Orthorhombic Mo2CuCo5 from first principles

Mo2CuCo5 was derived from Mo2IrCo5 (Amm2) by replacing Ir by Cu.

Method
Structure relaxed by r2SCAN in the program VASP. Relaxed separately: PBEsol (GPAW) and the machine-learned potential MACE-MPA-0.

Computing times, on virtual CPUs of a shared Intel Xeon server
Method | k-points | One run
r2SCAN (VASP) | 9×8×8 | not given
PBEsol (GPAW) | 9×8×8 | 1.7 min on 8 CPUs
revTPSS (VASP) | 9×8×8 | not given
MACE-MPA-0 | n/a | under 1 s on 1 CPU
PBEsol+DMFT (w2dynamics) | 8×8×8 | not given
One run is the wall time to compute the 8-atom cell from scratch, at fixed geometry with those k-points, plus any analysis of its bands, orbitals and charges, which differs between methods. DMFT's k-points and times are for primitive cells, which can have fewer atoms, and one run covers its bands and all the iterations of its loop.

The properties listed below are for a state with no moment on Co. Optical values are for the mean permittivity over polarisations, from direct transitions, broadened by 0.1 eV or more, and lack excitons, local fields and phonons. They have a k-mesh of their own (14×12×12), which can leave them a few per cent off. Free electrons have Gaussian fillings of 0.2 eV here, and an assumed damping of 0.1 eV. In tests on known metals, the reflectance of orange or red light was typically 5 points off, but up to 30 in coloured ones such as copper and gold. In tests on known crystals, the index and extinction at 193 nm were typically 0.1 off, and at times 0.6. The density of states is a broadened average over interpolated bands, and can be 20% or more from the value at the Fermi level itself. A review of the runs doubts the formation energy, density of states, refractive index at 589 nm, reflectance at 589 nm and volume per atom from r2SCAN (VASP) and revTPSS (VASP), as a missing or small moment may come from starting with too little spin, or none.

Structure
{"space_group": "Amm2 (No. 38)", "abc_angstrom": [4.093, 5.12, 8.695], "angles": [90, 90, 90], "sites": [["Co", "2a", 0, 0, 0.5014], ["Co", "4d", 0, 0.2446, 0.2564], ["Co", "4e", 0.5, 0.2404, 0.4262], ["Mo", "2a", 0, 0, 0.9989], ["Mo", "2b", 0.5, 0, 0.6794], ["Cu", "2b", 0.5, 0, 0.1811]]}

Properties
Property | r2SCAN | PBEsol | MACE-MPA-0
Formation energy (eV/atom) | 0.197 | −0.009 | 0.035
Volume per atom (Å³) | 11.39 | 11.30 | 11.75
Reflectance at 589 nm (%) | 69.2 | 67.1 | n/a
Refractive index at 589 nm | 4.86 | 4.20 | n/a
Extinction coefficient at 193 nm | 2.26 | 2.00 | n/a
Bulk modulus (GPa) | n/a | n/a | 232
Density of states at E_F (states/eV per atom) | 0.75 | 0.80 | n/a

It has no band gap in r2SCAN, and the states at the Fermi level are mainly Co d. Dynamical mean-field theory (PBEsol+DMFT in w2dynamics; U = 7.3 eV and J = 0.88 eV on Co d; U = 9.4 eV and J = 0.98 eV on Cu d; U = 3.2 eV and J = 0.53 eV on Mo d) describes the paramagnet at 600 K. Such results depend on U and J. The paramagnet is a Fermi liquid. It has a mass enhancement of 1.4 and no large unscreened d moment.

Stability
At 0 K, MACE-MPA-0 finds no imaginary vibration in a supercell of 64 atoms. In r2SCAN it is unstable against its elements.